Relaxed structures: ZrAu2Al2

The outermost plane of Al on both faces of a (100) film of ZrAu2Al2 was replaced by Ga, In or Sn. The film has 20 atoms in its cell. They relaxed, at the in-plane lattice that an earlier step gave it.

A (100) film of ZrAu2Al2, about 8 Å thick, relaxed in PBEsol:
20
Lattice="4.0649 0 0 0 10.8225 0 0 0 19.0978" pbc="T T F"
Al 0 1.388 6.206
Au 2.032 10.645 6.316
Al 2.032 5.745 6.635
Au 0 3.893 6.87
Zr 0 8.153 6.926
Au 0 0.042 8.435
Zr 2.032 2.286 8.354
Al 2.032 9.437 8.549
Al 0 5.733 8.605
Au 2.032 7.101 9.006
Au 0 3.722 10.092
Al 0 1.385 10.548
Al 2.032 5.09 10.493
Zr 0 8.537 10.744
Au 2.032 10.78 10.663
Zr 2.032 2.669 12.172
Au 2.032 6.929 12.228
Al 0 5.078 12.462
Au 0 0.178 12.781
Al 2.032 9.435 12.891

A (100) film of ZrAu2Al2, about 8 Å thick, with Ga for the outermost Al, relaxed in PBEsol (doubtful: the cells may differ in a second way, such as a distortion that only some of them made, so their differences needn't come from the stated change):
20
Lattice="4.0649 0 0 0 10.8225 0 0 0 19.6801" pbc="T T F"
Au 2.032 9.866 5.846
Ga 0 0.659 6.235
Zr 0 8.196 6.947
Al 2.032 4.415 7.121
Au 0 2.914 7.528
Au 2.032 6.726 8.206
Al 2.032 9.642 8.386
Au 0 0.349 8.852
Al 0 5.151 8.942
Zr 2.032 2.578 9.654
Zr 0 8.244 10.026
Al 2.032 5.671 10.738
Au 2.032 10.473 10.828
Al 0 1.18 11.295
Au 0 4.097 11.474
Au 2.032 7.909 12.152
Al 0 6.408 12.559
Zr 2.032 2.627 12.734
Ga 2.032 10.163 13.445
Au 0 0.957 13.834

A (100) film of ZrAu2Al2, about 8 Å thick, with In for the outermost Al, relaxed in PBEsol (doubtful: the cells may differ in a second way, such as a distortion that only some of them made, so their differences needn't come from the stated change):
20
Lattice="4.0649 0 0 0 10.8225 0 0 0 19.6801" pbc="T T F"
Au 2.032 9.657 5.772
In 0 0.745 6.004
Zr 0 8.115 6.951
Al 2.032 4.452 7.121
Au 0 2.988 7.57
Au 2.032 6.736 8.254
Al 2.032 9.668 8.341
Au 0 0.367 8.852
Al 0 5.187 8.94
Zr 2.032 2.547 9.643
Zr 0 8.276 10.037
Al 2.032 5.636 10.74
Au 2.032 10.455 10.828
Al 0 1.154 11.339
Au 0 4.087 11.427
Au 2.032 7.835 12.11
Al 0 6.371 12.559
Zr 2.032 2.707 12.729
In 2.032 10.077 13.676
Au 0 1.166 13.909

A (100) film of ZrAu2Al2, about 8 Å thick, with Sn for the outermost Al, relaxed in PBEsol:
20
Lattice="4.0649 0 0 0 10.8225 0 0 0 19.6801" pbc="T T F"
Au 2.032 9.899 6.152
Sn 0 1.137 6.314
Al 2.032 5.571 6.898
Au 0 3.836 7.15
Zr 0 8.001 7.067
Al 2.032 9.511 8.599
Au 0 0.111 8.838
Zr 2.032 2.276 8.834
Al 0 5.64 8.899
Au 2.032 7.117 9.149
Au 0 3.706 10.531
Al 2.032 5.182 10.781
Zr 0 8.546 10.846
Au 2.032 10.711 10.842
Al 0 1.312 11.081
Au 2.032 6.987 12.53
Zr 2.032 2.821 12.613
Al 0 5.252 12.782
Sn 2.032 9.686 13.366
Au 0 0.923 13.528
